Relaxed structures: InAlNSb

A uniaxial stress strained InAlNSb along [1-100]. Positive strain is tensile. Indices refer to the conventional cell of the ordered crystal (R3m). The atoms and the rest of the lattice relaxed, so that the only stress is the imposed one.

InAlNSb (R3m), -0.75% uniaxial strain along [1-100], relaxed in PBE (VASP):
{"group": "Cm", "cell": {"a": 6.769, "b": 3.959, "c": 7.001, "beta": 108.45}, "sites": [["Al", "2a", 0.4742, 0.5, 0.9259], ["In", "2a", 0.0189, 0.5, 0.5568], ["N", "2a", 0.3818, 0.5, 0.6449], ["Sb", "2a", 0.375, 0, 0.1224]]}

InAlNSb (R3m), -1.5% uniaxial strain along [1-100], relaxed in PBE (VASP):
{"group": "Cm", "cell": {"a": 6.718, "b": 3.977, "c": 6.988, "beta": 107.99}, "sites": [["Al", "2a", 0.0267, 0, 0.0744], ["In", "2a", 0.4812, 0, 0.4432], ["N", "2a", 0.118, 0, 0.3551], ["Sb", "2a", 0.124, 0.5, 0.8773]]}

InAlNSb (R3m), -2.25% uniaxial strain along [1-100], relaxed in PBE (VASP):
{"group": "Cm", "cell": {"a": 6.667, "b": 3.99, "c": 6.981, "beta": 107.56}, "sites": [["Al", "2a", 0.0274, 0, 0.0747], ["In", "2a", 0.4815, 0, 0.4432], ["N", "2a", 0.1179, 0, 0.355], ["Sb", "2a", 0.1233, 0.5, 0.877]]}

InAlNSb (R3m), -2.25% uniaxial strain along [1-100], other dimensions held, relaxed in PBE (VASP):
{"group": "Cm", "cell": {"a": 6.666, "b": 3.937, "c": 6.997, "beta": 108.52}, "sites": [["Al", "2a", 0.0259, 0, 0.075], ["In", "2a", 0.4835, 0, 0.4435], ["N", "2a", 0.1195, 0, 0.3557], ["Sb", "2a", 0.1212, 0.5, 0.8759]]}
